Relaxed structures: ScAg

Films of ScAg with (110) faces were cut to different thicknesses. Each has the bulk's composition, and bare surfaces. The in-plane lattice was held at the bulk's, and all atoms relaxed.

The (110) surface of ScAg (Pm-3m), 7.2 Å film, relaxed in PBEsol (GPAW):
6
Lattice="3.3812 0 0 0 4.7818 0 0 0 17.7868" pbc="T T F"
Sc 1.691 0 6.514
Ag 0 2.391 6.673
Ag 0 0 8.893
Sc 1.691 2.391 8.893
Ag 0 2.391 11.114
Sc 1.691 0 11.273

The (110) surface of ScAg (Pm-3m), 7.2 Å film, relaxed in PBE (CP2K):
6
Lattice="3.441 0 0 0 4.8663 0 0 0 17.7868" pbc="T T F"
Sc 1.72 0 6.497
Ag 0 2.433 6.61
Ag 0 0 8.893
Sc 1.72 2.433 8.893
Ag 0 2.433 11.177
Sc 1.72 0 11.29

The (110) surface of ScAg (Pm-3m), 9.6 Å film, relaxed in PBEsol (GPAW):
8
Lattice="3.3812 0 0 0 4.7818 0 0 0 20.1802" pbc="T T F"
Sc 1.691 0 6.472
Ag 0 2.391 6.705
Ag 0 0 8.765
Sc 1.691 2.391 8.945
Sc 1.691 0 11.235
Ag 0 2.391 11.415
Ag 0 0 13.475
Sc 1.691 2.391 13.708

The (110) surface of ScAg (Pm-3m), 9.6 Å film, relaxed in PBE (CP2K):
8
Lattice="3.441 0 0 0 4.8663 0 0 0 20.1802" pbc="T T F"
Sc 1.72 0 6.473
Ag 0 2.433 6.605
Ag 0 0 8.819
Sc 1.72 2.433 8.895
Sc 1.72 0 11.285
Ag 0 2.433 11.361
Ag 0 0 13.576
Sc 1.72 2.433 13.708

The (110) surface of ScAg (Pm-3m), 12.0 Å film, relaxed in PBEsol (GPAW):
10
Lattice="3.3812 0 0 0 4.7818 0 0 0 22.5737" pbc="T T F"
Sc 1.691 0 6.503
Ag 0 2.391 6.694
Ag 0 0 8.846
Sc 1.691 2.391 8.924
Sc 1.691 0 11.287
Ag 0 2.391 11.287
Sc 1.691 2.391 13.65
Ag 0 0 13.727
Ag 0 2.391 15.88
Sc 1.691 0 16.07

The (110) surface of ScAg (Pm-3m), 12.0 Å film, relaxed in PBE (CP2K):
10
Lattice="3.441 0 0 0 4.8663 0 0 0 22.5737" pbc="T T F"
Sc 1.72 0 6.46
Ag 0 2.433 6.581
Ag 0 0 8.839
Sc 1.72 2.433 8.871
Sc 1.72 0 11.287
Ag 0 2.433 11.287
Ag 0 0 13.735
Sc 1.72 2.433 13.702
Ag 0 2.433 15.992
Sc 1.72 0 16.113

The (110) surface of ScAg (Pm-3m), 14.4 Å film, relaxed in PBEsol (GPAW):
12
Lattice="3.3812 0 0 0 4.7818 0 0 0 24.9671" pbc="T T F"
Sc 1.691 0 6.477
Ag 0 2.391 6.699
Ag 0 0 8.787
Sc 1.691 2.391 8.942
Sc 1.691 0 11.246
Ag 0 2.391 11.384
Ag 0 0 13.583
Sc 1.691 2.391 13.721
Sc 1.691 0 16.025
Ag 0 2.391 16.18
Ag 0 0 18.268
Sc 1.691 2.391 18.49

The (110) surface of ScAg (Pm-3m), 14.4 Å film, relaxed in PBE (CP2K):
12
Lattice="3.441 0 0 0 4.8663 0 0 0 24.9671" pbc="T T F"
Sc 1.72 0 6.435
Ag 0 2.433 6.559
Ag 0 0 8.8
Sc 1.72 2.433 8.858
Sc 1.72 0 11.257
Ag 0 2.433 11.312
Ag 0 0 13.655
Sc 1.72 2.433 13.71
Sc 1.72 0 16.109
Ag 0 2.433 16.167
Ag 0 0 18.408
Sc 1.72 2.433 18.532
